Relaxed structures: In6N5As

A uniaxial stress strained In6N5As along [11-20]. Positive strain is tensile. Indices refer to the conventional cell of the ordered crystal (P31m). The atoms and the rest of the lattice relaxed, so that the only stress is the imposed one.

In6N5As (P31m), relaxed in BEEF-vdW (VASP):
{"group": "P31m", "cell": {"a": 6.449, "c": 6.032}, "sites": [["As", "1a", 0, 0, 0.124], ["In", "1a", 0, 0, 0.5626], ["In", "2b", "1/3", "2/3", 0.4888], ["In", "3c", 0, 0.3818, 0.9847], ["N", "2b", "1/3", "2/3", 0.1212], ["N", "3c", 0, 0.3488, 0.6197]]}

In6N5As (P31m), -0.8% uniaxial strain along [11-20], relaxed in r2SCAN (VASP):
{"group": "Cm", "cell": {"a": 6.304, "b": 11.043, "c": 5.946, "beta": 90.03}, "sites": [["As", "2a", 0.4981, 0.5, 0.8753], ["In", "2a", 0.3822, 0, 0.0152], ["In", "2a", 0.4998, 0.5, 0.437], ["In", "4b", 0.3096, 0.309, 0.0158], ["In", "4b", 0.4998, 0.1666, 0.5115], ["N", "2a", 0.3495, 0, 0.3803], ["N", "4b", 0.3269, 0.3258, 0.3805], ["N", "4b", 0.4989, 0.1664, 0.8782]]}

In6N5As (P31m), -0.8% uniaxial strain along [11-20], relaxed in PBEsol (VASP):
{"group": "Cm", "cell": {"a": 6.281, "b": 11.004, "c": 5.929, "beta": 90.03}, "sites": [["As", "2a", 0.498, 0.5, 0.8744], ["In", "2a", 0.3828, 0, 0.0158], ["In", "2a", 0.4998, 0.5, 0.4349], ["In", "4b", 0.3093, 0.3087, 0.0164], ["In", "4b", 0.4998, 0.1665, 0.5119], ["N", "2a", 0.3497, 0, 0.3806], ["N", "4b", 0.3269, 0.3257, 0.3808], ["N", "4b", 0.4988, 0.1664, 0.878]]}

In6N5As (P31m), -0.8% uniaxial strain along [11-20], relaxed in BEEF-vdW (VASP):
{"group": "Cm", "cell": {"a": 6.397, "b": 11.206, "c": 6.042, "beta": 90.02}, "sites": [["As", "2a", 0.4981, 0.5, 0.8752], ["In", "2a", 0.382, 0, 0.0153], ["In", "2a", 0.4998, 0.5, 0.4375], ["In", "4b", 0.3097, 0.309, 0.0159], ["In", "4b", 0.4998, 0.1666, 0.5117], ["N", "2a", 0.3498, 0, 0.3799], ["N", "4b", 0.3267, 0.3256, 0.38], ["N", "4b", 0.4989, 0.1664, 0.8784]]}

In6N5As (P31m), -1.6% uniaxial strain along [11-20], relaxed in r2SCAN (VASP):
{"group": "Cm", "cell": {"a": 6.253, "b": 11.079, "c": 5.956, "beta": 90.06}, "sites": [["As", "2a", 0.496, 0.5, 0.8745], ["In", "2a", 0.3825, 0, 0.0152], ["In", "2a", 0.4996, 0.5, 0.4372], ["In", "4b", 0.3102, 0.3089, 0.0165], ["In", "4b", 0.4996, 0.1664, 0.512], ["N", "2a", 0.3508, 0, 0.3798], ["N", "4b", 0.3281, 0.3257, 0.3802], ["N", "4b", 0.4977, 0.1663, 0.8779]]}

In6N5As (P31m), -1.6% uniaxial strain along [11-20], relaxed in PBEsol (VASP):
{"group": "Cm", "cell": {"a": 6.23, "b": 11.041, "c": 5.939, "beta": 90.07}, "sites": [["As", "2a", 0.4959, 0.5, 0.8736], ["In", "2a", 0.383, 0, 0.0158], ["In", "2a", 0.4996, 0.5, 0.4352], ["In", "4b", 0.3098, 0.3087, 0.017], ["In", "4b", 0.4997, 0.1664, 0.5124], ["N", "2a", 0.351, 0, 0.3801], ["N", "4b", 0.3281, 0.3257, 0.3805], ["N", "4b", 0.4976, 0.1662, 0.8776]]}

In6N5As (P31m), -1.6% uniaxial strain along [11-20], relaxed in BEEF-vdW (VASP):
{"group": "Cm", "cell": {"a": 6.346, "b": 11.241, "c": 6.051, "beta": 90.05}, "sites": [["As", "2a", 0.4961, 0.5, 0.8744], ["In", "2a", 0.3822, 0, 0.0153], ["In", "2a", 0.4997, 0.5, 0.4377], ["In", "4b", 0.3102, 0.309, 0.0165], ["In", "4b", 0.4997, 0.1665, 0.5121], ["N", "2a", 0.351, 0, 0.3795], ["N", "4b", 0.3278, 0.3256, 0.3798], ["N", "4b", 0.4978, 0.1662, 0.8781]]}

In6N5As (P31m), -2.4% uniaxial strain along [11-20], relaxed in r2SCAN (VASP):
{"group": "Cm", "cell": {"a": 6.202, "b": 11.117, "c": 5.965, "beta": 90.1}, "sites": [["As", "2a", 0.4939, 0.5, 0.8738], ["In", "2a", 0.3827, 0, 0.0151], ["In", "2a", 0.4994, 0.5, 0.4374], ["In", "4b", 0.3107, 0.3089, 0.0172], ["In", "4b", 0.4995, 0.1663, 0.5125], ["N", "2a", 0.3521, 0, 0.3794], ["N", "4b", 0.3294, 0.3257, 0.38], ["N", "4b", 0.4964, 0.1661, 0.8775]]}

In6N5As (P31m), -2.4% uniaxial strain along [11-20], relaxed in PBEsol (VASP):
{"group": "Cm", "cell": {"a": 6.18, "b": 11.079, "c": 5.949, "beta": 90.12}, "sites": [["As", "2a", 0.4936, 0.5, 0.8728], ["In", "2a", 0.3832, 0, 0.0158], ["In", "2a", 0.4994, 0.5, 0.4354], ["In", "4b", 0.3104, 0.3086, 0.0177], ["In", "4b", 0.4996, 0.1663, 0.5129], ["N", "2a", 0.3523, 0, 0.3797], ["N", "4b", 0.3295, 0.3257, 0.3803], ["N", "4b", 0.4962, 0.166, 0.8773]]}

In6N5As (P31m), -2.4% uniaxial strain along [11-20], relaxed in BEEF-vdW (VASP):
{"group": "Cm", "cell": {"a": 6.294, "b": 11.278, "c": 6.06, "beta": 90.08}, "sites": [["As", "2a", 0.494, 0.5, 0.8736], ["In", "2a", 0.3823, 0, 0.0153], ["In", "2a", 0.4996, 0.5, 0.4378], ["In", "4b", 0.3107, 0.309, 0.0171], ["In", "4b", 0.4996, 0.1664, 0.5126], ["N", "2a", 0.3522, 0, 0.3791], ["N", "4b", 0.3291, 0.3256, 0.3796], ["N", "4b", 0.4965, 0.1661, 0.8778]]}

In6N5As (P31m), -2.4% uniaxial strain along [11-20], other dimensions held, relaxed in r2SCAN (VASP):
{"group": "Cm", "cell": {"a": 6.202, "b": 11.006, "c": 5.937, "beta": 90.0}, "sites": [["As", "2a", 0.4958, 0.5, 0.8733], ["In", "2a", 0.3826, 0, 0.0157], ["In", "2a", 0.4994, 0.5, 0.4367], ["In", "4b", 0.3102, 0.309, 0.0172], ["In", "4b", 0.4995, 0.1664, 0.5127], ["N", "2a", 0.3511, 0, 0.3797], ["N", "4b", 0.3284, 0.3257, 0.3802], ["N", "4b", 0.4975, 0.1662, 0.8773]]}

In6N5As (P31m), -2.4% uniaxial strain along [11-20], other dimensions held, relaxed in PBEsol (VASP):
{"group": "Cm", "cell": {"a": 6.18, "b": 10.967, "c": 5.919, "beta": 90.0}, "sites": [["As", "2a", 0.4957, 0.5, 0.8722], ["In", "2a", 0.3831, 0, 0.0163], ["In", "2a", 0.4994, 0.5, 0.4346], ["In", "4b", 0.3099, 0.3087, 0.0177], ["In", "4b", 0.4995, 0.1664, 0.5131], ["N", "2a", 0.3513, 0, 0.3801], ["N", "4b", 0.3284, 0.3256, 0.3806], ["N", "4b", 0.4975, 0.1662, 0.877]]}

In6N5As (P31m), -2.4% uniaxial strain along [11-20], other dimensions held, relaxed in BEEF-vdW (VASP):
{"group": "Cm", "cell": {"a": 6.294, "b": 11.17, "c": 6.032, "beta": 90.0}, "sites": [["As", "2a", 0.4958, 0.5, 0.8731], ["In", "2a", 0.3822, 0, 0.0159], ["In", "2a", 0.4995, 0.5, 0.4371], ["In", "4b", 0.3103, 0.309, 0.0171], ["In", "4b", 0.4996, 0.1664, 0.5128], ["N", "2a", 0.3513, 0, 0.3795], ["N", "4b", 0.3281, 0.3256, 0.3798], ["N", "4b", 0.4976, 0.1662, 0.8775]]}
